Relaxed structures: Zn2SSe

The S and Se atoms of Zn2SSe were arranged in different patterns on the sites that they share. All patterns used one cell of 16 atoms with 8 of these sites, and the atoms and the lattice relaxed.

Zn2SSe (P-4m2), P-4m2 order with 33% unlike pairs, relaxed in PBEsol (VASP):
{"group": "P-4m2", "cell": {"a": 3.89, "c": 10.984}, "sites": [["S", "2g", 0, 0.5, 0.1181], ["Se", "2g", 0, 0.5, 0.6318], ["Zn", "1a", 0, 0, 0], ["Zn", "1d", 0, 0, 0.5], ["Zn", "2f", 0.5, 0.5, 0.2362]]}

Zn2SSe (P-4m2), P-4m2 order with 67% unlike pairs, relaxed in PBEsol (VASP):
{"group": "P-4m2", "cell": {"a": 3.889, "c": 5.497}, "sites": [["S", "1a", 0, 0, 0], ["Se", "1c", 0.5, 0.5, 0.5], ["Zn", "2g", 0, 0.5, 0.2366]]}

Zn2SSe (I212121), relaxed in PBEsol (VASP):
{"group": "I2_12_12_1", "cell": {"a": 5.498, "b": 5.498, "c": 21.974}, "sites": [["S", "4c", 0, 0.25, 0.3134], ["S", "4c", 0, 0.25, 0.5616], ["Se", "4c", 0, 0.25, 0.0636], ["Se", "4c", 0, 0.25, 0.8114], ["Zn", "4a", 0.2289, 0.5, 0.25], ["Zn", "4b", 0.25, 0.4899, 0.5], ["Zn", "8d", 0.2446, 0.0156, 0.625]]}

Zn2SSe (I-42m), relaxed in PBEsol (VASP):
{"group": "I-42m", "cell": {"a": 5.5, "c": 21.973}, "sites": [["S", "4d", 0, 0.5, 0.25], ["S", "4e", 0, 0, 0.1277], ["Se", "4c", 0, 0.5, 0], ["Se", "4e", 0, 0, 0.3708], ["Zn", "8i", 0.2402, 0.2402, 0.1909], ["Zn", "8i", 0.2444, 0.2444, 0.934]]}
